Relaxed structures: WSe2

One point defect at a time was put into strained WSe2: Se-on-W antisite; Li interstitial. The perfect cell has 24 atoms. Its lattice was held, and the atoms relaxed.

WSe2 (P63/mmc), under +1% of biaxial strain in the (0001) plane, relaxed in PBE+D3(BJ) (VASP):
{"group": "P6_3/mmc", "cell": {"a": 3.31, "c": 12.749}, "sites": [["Se", "4f", "1/3", "2/3", 0.1186], ["W", "2d", "1/3", "2/3", 0.75]]}

A neutral Se-on-W antisite in WSe2 (P63/mmc), under +1% of biaxial strain in the (0001) plane, 24-atom cell, spin-polarized, relaxed in PBE+D3(BJ) (VASP):
{"group": "Amm2", "cell": {"a": 12.749, "b": 6.62, "c": 11.467}, "sites": [["Se", "2a", 0, 0, 0.8964], ["Se", "4c", 0.1299, 0, 0.1601], ["Se", "4c", 0.1299, 0, 0.6662], ["Se", "4c", 0.3687, 0, 0.8304], ["Se", "4c", 0.369, 0, 0.3301], ["Se", "8f", 0.1376, 0.23, 0.4141], ["Se", "8f", 0.3683, 0.2496, 0.5804], ["W", "2a", 0, 0, 0.3261], ["W", "2b", 0.5, 0, 0.163], ["W", "2b", 0.5, 0, 0.6636], ["W", "4d", 0, 0.2365, 0.5789], ["W", "4e", 0.5, 0.2498, 0.914]]}

A neutral Li interstitial in WSe2 (P63/mmc), under +1% of biaxial strain in the (0001) plane, 24-atom cell, relaxed in PBE+D3(BJ) (VASP):
{"group": "P-3m1", "cell": {"a": 6.62, "c": 12.749}, "sites": [["Li", "1a", 0, 0, 0], ["Se", "2d", "1/3", "2/3", 0.1213], ["Se", "2d", "1/3", "2/3", 0.3873], ["Se", "6i", 0.1663, 0.3327, 0.6133], ["Se", "6i", 0.1686, 0.3372, 0.876], ["W", "2d", "1/3", "2/3", 0.7441], ["W", "6i", 0.1681, 0.3361, 0.2549]]}
